Crystal record: Pb6Sn4SeS3Te6 (C2)

Pb6Sn4SeS3Te6 was derived from Pb3Sn2Se2Te3 (Imm2; itself made from PbTe by substitution) by replacing 75% of the Se by S in an ordered pattern.

Method
PBEsol: plane-wave DFT (VASP), gave the structure
MACE-MPA-0: machine-learned potential, relaxed for itself

Computing times, on virtual CPUs of a shared server
Method | k-points | One run
PBEsol (VASP) | 3×3×3 | 4.8 min on 4 CPUs
HSE06 (VASP) | 2×2×2 | 8.8 min on 4 CPUs
MACE-MPA-0 | n/a | under 1 s on 1 CPU
One run is the wall time to compute the 20-atom cell from scratch, at fixed geometry with those k-points, plus any analysis of its bands, orbitals and charges, which differs between methods.

A machine-learned potential finds that this structure, once disturbed, distorts and gains at least 14 meV per atom. The formation energy's elemental references include the S8 molecule.

Structure
data_Pb6Sn4SeS3Te6
_symmetry_space_group_name_H-M 'C2'
_symmetry_Int_Tables_number 5
_cell_length_a 7.606
_cell_length_b 21.924
_cell_length_c 7.602
_cell_angle_alpha 90
_cell_angle_beta 110.18
_cell_angle_gamma 90
loop_
_atom_site_label
_atom_site_fract_x
_atom_site_fract_y
_atom_site_fract_z
Se1 0 0.9953 0
S1 0 0.4932 0.5
S2 0 0.9013 0.5
S3 0 0.4015 0
Sn1 0.2488 0.7013 0.2484
Sn2 0.2448 0.4075 0.7451
Te1 0 0.8037 0
Te2 0 0.3021 0.5
Te3 0 0.7011 0.5
Te4 0 0.1989 0
Te5 0 0.5986 0
Te6 0 0.099 0.5
Pb1 0.2496 0.3098 0.2486
Pb2 0.2538 0.093 0.2541
Pb3 0.2467 0.491 0.2546

Stability
At 0 K, MACE-MPA-0 finds it unstable, with imaginary vibration at the zone centre (down to 126i cm⁻¹).

Properties
Property | Method and value
Formation energy (eV/atom) | PBEsol gives −0.377, MACE-MPA-0 gives −0.403
Volume per atom (Å³) | PBEsol gives 29.74, MACE-MPA-0 gives 31.58

It has no band gap in PBEsol. mBJ in the program VASP has no result, as it failed a test of convergence.